Ag3ClI2 (Imm2)

This crystal was derived from Li3ClI2 (Imm2) by replacing Li by Ag.

Method
Structure relaxed by HSE06 in the program VASP. Also run on that structure: PBEsol+SOC (GPAW). Relaxed separately: r2SCAN (VASP) and the machine-learned potential MACE-MPA-0.

Computing times, on virtual CPUs of a shared Intel Xeon server
Method | k-points | One run
HSE06 (VASP) | 4×4×4 | not given
r2SCAN (VASP) | 6×6×6 | not given
PBEsol+SOC (GPAW) | 6×6×6 | 8.5 min on 2 CPUs
TPSS (Quantum ESPRESSO) | 6×6×6 | not given
SCAN+rVV10 (VASP) | 6×6×6 | not given
N12-SX (VASP) | 3×3×3 | not given
MACE-MPA-0 | n/a | under 1 s on 1 CPU
One run is the wall time to compute the 6-atom cell from scratch, at fixed geometry with those k-points, plus any analysis of its bands, orbitals and charges, which differs between methods. Semilocal runs correct the energies, forces and stresses of HSE06 (VASP) for a coarse k-mesh, and a single run's time leaves them out.

The formation energy's elemental references include the I2 molecule. The HSE06 k-mesh is coarse, which can put its gap about 0.05 eV off.

Properties
Property | Method and value
Band gap (eV) | HSE06 gives 2.44, r2SCAN gives 1.65, PBEsol+SOC gives 0.93
Formation energy (eV/atom) | HSE06 gives −0.518, r2SCAN gives −0.470, MACE-MPA-0 gives −0.454
Volume per atom (Å³) | HSE06 gives 33.12, r2SCAN gives 32.26, MACE-MPA-0 gives 33.65
Bulk modulus (GPa) | MACE-MPA-0 gives 27
Harmonic-mean electron mass (m_e) | r2SCAN gives 0.232
Harmonic-mean hole mass (m_e) | r2SCAN gives 0.60
Highest TO phonon at Γ (cm⁻¹) | MACE-MPA-0 gives 155

In HSE06 the gap is direct; the valence edge is mainly I p and Ag d; the conduction edge is mainly Ag s and I s.

Stability
At 0 K, PBEsol in the program VASP finds no imaginary vibration at the zone centre.

Structure
data_Ag3ClI2
_symmetry_space_group_name_H-M 'Imm2'
_symmetry_Int_Tables_number 44
_cell_length_a 4.568
_cell_length_b 13.689
_cell_length_c 6.356
_cell_angle_alpha 90
_cell_angle_beta 90
_cell_angle_gamma 90
loop_
_atom_site_label
_atom_site_fract_x
_atom_site_fract_y
_atom_site_fract_z
Ag1 0 0 0.0215
Ag2 0 0.3413 0.0647
Cl1 0 0.5 0.3016
I1 0 0.1636 0.2982